Relaxed structures: Pb2SnTiO6

Hydrostatic pressure was applied to Pb2SnTiO6. The atoms and the lattice relaxed at each pressure.

Pb2SnTiO6 (P4mm), relaxed in LAK (VASP):
{"group": "P4mm", "cell": {"a": 4.053, "c": 8.189}, "sites": [["O", "1b", 0.5, 0.5, 0.0233], ["O", "1b", 0.5, 0.5, 0.5049], ["O", "2c", 0, 0.5, 0.26], ["O", "2c", 0, 0.5, 0.7437], ["Pb", "1a", 0, 0, 0.0624], ["Pb", "1a", 0, 0, 0.5395], ["Sn", "1b", 0.5, 0.5, 0.7752], ["Ti", "1b", 0.5, 0.5, 0.2774]]}

Pb2SnTiO6 (P4mm), relaxed in LDA (SIESTA):
{"group": "P4mm", "cell": {"a": 3.96, "c": 8.148}, "sites": [["O", "1b", 0.5, 0.5, 0.0272], ["O", "1b", 0.5, 0.5, 0.5046], ["O", "2c", 0, 0.5, 0.261], ["O", "2c", 0, 0.5, 0.7335], ["Pb", "1a", 0, 0, 0.0669], ["Pb", "1a", 0, 0, 0.5368], ["Sn", "1b", 0.5, 0.5, 0.7819], ["Ti", "1b", 0.5, 0.5, 0.2838]]}

Pb2SnTiO6 (P4mm), at 3 GPa, relaxed in PBEsol (VASP):
{"group": "P4mm", "cell": {"a": 3.976, "c": 8.072}, "sites": [["O", "1b", 0.5, 0.5, 0.0257], ["O", "1b", 0.5, 0.5, 0.5059], ["O", "2c", 0, 0.5, 0.2601], ["O", "2c", 0, 0.5, 0.7389], ["Pb", "1a", 0, 0, 0.0642], ["Pb", "1a", 0, 0, 0.5382], ["Sn", "1b", 0.5, 0.5, 0.778], ["Ti", "1b", 0.5, 0.5, 0.2802]]}

Pb2SnTiO6 (P4mm), at 3 GPa, relaxed in LAK (VASP):
{"group": "P4mm", "cell": {"a": 4.033, "c": 8.114}, "sites": [["O", "1b", 0.5, 0.5, 0.0243], ["O", "1b", 0.5, 0.5, 0.5063], ["O", "2c", 0, 0.5, 0.2603], ["O", "2c", 0, 0.5, 0.7463], ["Pb", "1a", 0, 0, 0.0583], ["Pb", "1a", 0, 0, 0.537], ["Sn", "1b", 0.5, 0.5, 0.7748], ["Ti", "1b", 0.5, 0.5, 0.276]]}

Pb2SnTiO6 (P4mm), at 3 GPa, relaxed in LDA (SIESTA):
{"group": "P4mm", "cell": {"a": 3.947, "c": 8.041}, "sites": [["O", "1b", 0.5, 0.5, 0.0282], ["O", "1b", 0.5, 0.5, 0.5064], ["O", "2c", 0, 0.5, 0.2616], ["O", "2c", 0, 0.5, 0.7364], ["Pb", "1a", 0, 0, 0.0628], ["Pb", "1a", 0, 0, 0.5346], ["Sn", "1b", 0.5, 0.5, 0.7802], ["Ti", "1b", 0.5, 0.5, 0.282]]}

Pb2SnTiO6 (P4mm), at 6 GPa, relaxed in PBEsol (VASP):
{"group": "P4mm", "cell": {"a": 3.957, "c": 7.999}, "sites": [["O", "1b", 0.5, 0.5, 0.0265], ["O", "1b", 0.5, 0.5, 0.5071], ["O", "2c", 0, 0.5, 0.2606], ["O", "2c", 0, 0.5, 0.741], ["Pb", "1a", 0, 0, 0.0608], ["Pb", "1a", 0, 0, 0.5362], ["Sn", "1b", 0.5, 0.5, 0.7773], ["Ti", "1b", 0.5, 0.5, 0.2791]]}

Pb2SnTiO6 (P4mm), at 6 GPa, relaxed in LAK (VASP):
{"group": "P4mm", "cell": {"a": 4.012, "c": 8.057}, "sites": [["O", "1b", 0.5, 0.5, 0.0249], ["O", "1b", 0.5, 0.5, 0.5073], ["O", "2c", 0, 0.5, 0.2607], ["O", "2c", 0, 0.5, 0.7481], ["Pb", "1a", 0, 0, 0.0555], ["Pb", "1a", 0, 0, 0.5349], ["Sn", "1b", 0.5, 0.5, 0.7746], ["Ti", "1b", 0.5, 0.5, 0.2754]]}

Pb2SnTiO6 (P4mm), at 6 GPa, relaxed in LDA (SIESTA):
{"group": "P4mm", "cell": {"a": 3.931, "c": 7.972}, "sites": [["O", "1b", 0.5, 0.5, 0.0287], ["O", "1b", 0.5, 0.5, 0.5076], ["O", "2c", 0, 0.5, 0.2618], ["O", "2c", 0, 0.5, 0.7386], ["Pb", "1a", 0, 0, 0.0596], ["Pb", "1a", 0, 0, 0.5329], ["Sn", "1b", 0.5, 0.5, 0.7795], ["Ti", "1b", 0.5, 0.5, 0.2811]]}

Pb2SnTiO6 (P4mm), at 12 GPa, relaxed in PBEsol (VASP):
{"group": "P4mm", "cell": {"a": 3.922, "c": 7.892}, "sites": [["O", "1b", 0.5, 0.5, 0.0274], ["O", "1b", 0.5, 0.5, 0.5088], ["O", "2c", 0, 0.5, 0.2613], ["O", "2c", 0, 0.5, 0.7445], ["Pb", "1a", 0, 0, 0.0553], ["Pb", "1a", 0, 0, 0.5327], ["Sn", "1b", 0.5, 0.5, 0.7765], ["Ti", "1b", 0.5, 0.5, 0.2779]]}

Pb2SnTiO6 (P4mm), at 12 GPa, relaxed in LAK (VASP):
{"group": "P4mm", "cell": {"a": 3.976, "c": 7.951}, "sites": [["O", "1b", 0.5, 0.5, 0.0257], ["O", "1b", 0.5, 0.5, 0.5089], ["O", "2c", 0, 0.5, 0.2621], ["O", "2c", 0, 0.5, 0.7519], ["Pb", "1a", 0, 0, 0.0496], ["Pb", "1a", 0, 0, 0.5308], ["Sn", "1b", 0.5, 0.5, 0.773], ["Ti", "1b", 0.5, 0.5, 0.2741]]}

Pb2SnTiO6 (P4mm), at 12 GPa, relaxed in LDA (SIESTA):
{"group": "P4mm", "cell": {"a": 3.901, "c": 7.856}, "sites": [["O", "1b", 0.5, 0.5, 0.0294], ["O", "1b", 0.5, 0.5, 0.5093], ["O", "2c", 0, 0.5, 0.2625], ["O", "2c", 0, 0.5, 0.7429], ["Pb", "1a", 0, 0, 0.0534], ["Pb", "1a", 0, 0, 0.5297], ["Sn", "1b", 0.5, 0.5, 0.7781], ["Ti", "1b", 0.5, 0.5, 0.2793]]}
